Ca2MgMn2O7 (I4/mmm)

The starting structure is that of Ca3Mn2O7 (I4/mmm), with the Ca on one of its sites replaced by Mg.

VASP relaxed the atoms and the lattice in PBE+U, with PBE PAW potentials (O, Mg, Ca_pv, Mn_pv), a 520 eV cutoff, Gaussian smearing of 0.05 eV, U = 3.9 eV on Mn d and 4×4×4 k-points along the computed cell's own vectors. r2SCAN was run once at that geometry, with no U, from the same starting spins. The spins are collinear and spin–orbit coupling is left out, so no moment has an orbital part. An atom's moment is the part within a sphere round it, so the atoms' moments needn't add up to the cell's. In a test, such moments on V to Ni lay typically 0.2 to 0.4 μB from measured ordered moments. In a test, a search of spin orders like the one below ended with antiparallel spins for three in four known antiferromagnets, and with parallel ones for seven in eight ferromagnets.

Computing times, on virtual CPUs of a shared Intel Xeon server
Method | k-points | Work | Runs | Total CPU time
PBE+U (VASP) | 4×4×4 | 1 cell of 24 atoms, relaxed | 8 | 2.7 h
r2SCAN (VASP) | 4×4×4 | 1 cell of 24 atoms, fixed geometry | 1 | 63 min
A total includes any relaxation, mostly from another method's geometry, and further runs for band edges, spin states, other properties or references, whose cells and meshes can differ.

A machine-learned potential finds that the relaxed structure, once disturbed, distorts and gains about 148 meV per atom or more. The PBE+U formation energy is against the pure elements, each relaxed by the same method but with no U on Mn. It includes the fitted corrections of Wang et al. (2021) that the Materials Project uses: −0.687 eV for each O and −1.668 eV for each Mn. In a test on known compounds, such values lay typically 0.05 eV per atom from measured enthalpies, and over 0.18 in one case of ten. It doesn't show whether the crystal is stable against other compounds.

The crystal is tetragonal (I4/mmm). Its 24-atom cell in extended XYZ format, in Å:
24
Lattice="3.7357 3.7357 0 -3.7357 3.7357 0 -1.8679 1.8679 9.6168" pbc="T T T"
O 0 0 0
O -1.868 5.604 5.821
O 0 3.736 3.796
O -3.736 5.604 7.78
O -1.868 7.471 7.78
O 1.868 3.736 1.836
O 0 1.868 1.836
O 0 3.736 0
O -1.868 1.868 5.821
O -3.736 3.736 3.796
O 0 5.604 7.78
O -1.868 3.736 7.78
O -1.868 3.736 1.836
O 0 5.604 1.836
Mg 1.868 1.868 0
Mg -1.868 1.868 0
Ca -1.868 5.604 3.537
Ca 0 3.736 6.08
Ca -1.868 1.868 3.537
Ca -3.736 3.736 6.08
Mn -1.868 5.604 7.731
Mn 0 3.736 1.886
Mn -1.868 1.868 7.731
Mn -3.736 3.736 1.886

Spin moments in μB, in the same order of atoms:
PBE+U: 0.00 −0.02 0.02 0.00 0.00 0.00 0.00 0.00 0.02 −0.02 0.00 0.00 0.00 0.00 0.00 0.00 −0.01 0.01 0.01 −0.01 2.91 −2.91 −2.91 2.91
r2SCAN: 0.00 0.00 0.00 0.00 0.00 0.00 0.00 0.00 0.00 0.00 0.00 0.00 0.00 0.00 0.00 0.00 0.00 0.00 0.00 0.00 2.71 −2.71 −2.71 2.71

Net spin moment of the 24-atom cell: PBE+U gives 0.00 μB, r2SCAN gives 0.00 μB
Formation energy: PBE+U gives −2.407 eV/atom
Volume: PBE+U gives 11.18 Å³ per atom

In PBE+U the state given has antiparallel spins that cancel, and a gap at the computed k-points. Its spins started with sizes of 5 μB on Mn. The cell was doubled to hold this order. The crystal was first relaxed from a start with parallel spins, and two other patterns of signs were then tried at that geometry. The lower lay 39 meV per atom of Mn below the first state, so it was relaxed in its turn and is the one given. The first had parallel spins, with a net moment of 12.25 μB for this cell. An order that wasn't tried may lie lower. The relaxation kept the symmetry of the atoms and their starting spins. Any distortions of under 0.02 Å were then averaged out.